Relaxed structures: Cu2Al2Se3Te

A uniaxial stress strained Cu2Al2Se3Te along [100]. Positive strain is tensile. Indices refer to the conventional cell of the ordered crystal (C2). On the tetragonal axes of the simpler crystal in which Se and Te aren't told apart, [100] is of the type <101>. The atoms and the rest of the lattice relaxed, so that the only stress is the imposed one.

Cu2Al2Se3Te (C2), relaxed in PBE (VASP):
{"group": "C2", "cell": {"a": 12.708, "b": 5.762, "c": 5.769, "beta": 116.33}, "sites": [["Al", "4c", 0.1294, 0.637, 0.8906], ["Cu", "4c", 0.1308, 0.1128, 0.3682], ["Se", "2a", 0, 0.8771, 0], ["Se", "4c", 0.2499, 0.3775, 0.2467], ["Te", "2b", 0, 0.3684, 0.5]]}

Cu2Al2Se3Te (C2), -0.8% uniaxial strain along [100], relaxed in PBE (VASP):
{"group": "C2", "cell": {"a": 12.606, "b": 5.783, "c": 5.777, "beta": 116.3}, "sites": [["Al", "4c", 0.1295, 0.6367, 0.8905], ["Cu", "4c", 0.1308, 0.1121, 0.3682], ["Se", "2a", 0, 0.8774, 0], ["Se", "4c", 0.2498, 0.378, 0.2466], ["Te", "2b", 0, 0.3691, 0.5]]}

Cu2Al2Se3Te (C2), +0.8% uniaxial strain along [100], relaxed in PBE (VASP):
{"group": "C2", "cell": {"a": 12.809, "b": 5.74, "c": 5.762, "beta": 116.36}, "sites": [["Al", "4c", 0.1293, 0.6373, 0.8908], ["Cu", "4c", 0.1308, 0.1135, 0.3682], ["Se", "2a", 0, 0.8768, 0], ["Se", "4c", 0.25, 0.8769, 0.7532], ["Te", "2b", 0, 0.3678, 0.5]]}

Cu2Al2Se3Te (C2), +1.6% uniaxial strain along [100], relaxed in PBE (VASP):
{"group": "C2", "cell": {"a": 12.911, "b": 5.718, "c": 5.756, "beta": 116.41}, "sites": [["Al", "4c", 0.1292, 0.6376, 0.891], ["Cu", "4c", 0.1308, 0.1142, 0.3682], ["Se", "2a", 0, 0.8765, 0], ["Se", "4c", 0.2499, 0.8764, 0.7531], ["Te", "2b", 0, 0.3671, 0.5]]}

Cu2Al2Se3Te (C2), +1.6% uniaxial strain along [100], other dimensions held, relaxed in PBE (VASP):
{"group": "C2", "cell": {"a": 12.901, "b": 5.762, "c": 5.787, "beta": 116.6}, "sites": [["Al", "4c", 0.1293, 0.3625, 0.3675], ["Cu", "4c", 0.1306, 0.8853, 0.8929], ["Se", "2a", 0, 0.1243, 0], ["Se", "4c", 0.2498, 0.1238, 0.7461], ["Te", "2b", 0, 0.6325, 0.5]]}
